Relaxed structures: Ru3Cu

In Ru3Cu, every Ru atom was replaced by Rh, Ir or Pt. Each began in the structure of Ru3Cu, and the atoms and the lattice relaxed within its symmetry.

Rh3Cu (P-6m2), relaxed in PBE (GPAW):
{"group": "P-6m2", "cell": {"a": 2.704, "c": 8.73}, "sites": [["Cu", "1f", "2/3", "1/3", 0.5], ["Rh", "1e", "2/3", "1/3", 0], ["Rh", "2h", "1/3", "2/3", 0.2529]]}

Ir3Cu (P-6m2), relaxed in PBE (GPAW):
{"group": "P-6m2", "cell": {"a": 2.721, "c": 8.767}, "sites": [["Cu", "1f", "2/3", "1/3", 0.5], ["Ir", "1e", "2/3", "1/3", 0], ["Ir", "2h", "1/3", "2/3", 0.253]]}

Ir3Cu (P-6m2), relaxed in r2SCAN (our DFT code):
{"group": "P-6m2", "cell": {"a": 2.705, "c": 8.67}, "sites": [["Cu", "1f", "2/3", "1/3", 0.5], ["Ir", "1e", "2/3", "1/3", 0], ["Ir", "2h", "1/3", "2/3", 0.2544]]}

Pt3Cu (P-6m2), relaxed in PBE (GPAW):
{"group": "P-6m2", "cell": {"a": 2.742, "c": 9.169}, "sites": [["Cu", "1f", "2/3", "1/3", 0.5], ["Pt", "1e", "2/3", "1/3", 0], ["Pt", "2h", "1/3", "2/3", 0.2643]]}

Pt3Cu (P-6m2), held on the lattice of Ru3Cu, relaxed in PBEsol (our DFT code):
{"group": "P-6m2", "cell": {"a": 2.673, "c": 8.431}, "sites": [["Cu", "1f", "2/3", "1/3", 0.5], ["Pt", "1e", "2/3", "1/3", 0], ["Pt", "2h", "1/3", "2/3", 0.2658]]}

Pt3Cu (P-6m2), held on the lattice of Ru3Cu, relaxed in PBE (GPAW):
{"group": "P-6m2", "cell": {"a": 2.703, "c": 8.557}, "sites": [["Cu", "1f", "2/3", "1/3", 0.5], ["Pt", "1e", "2/3", "1/3", 0], ["Pt", "2h", "1/3", "2/3", 0.2649]]}
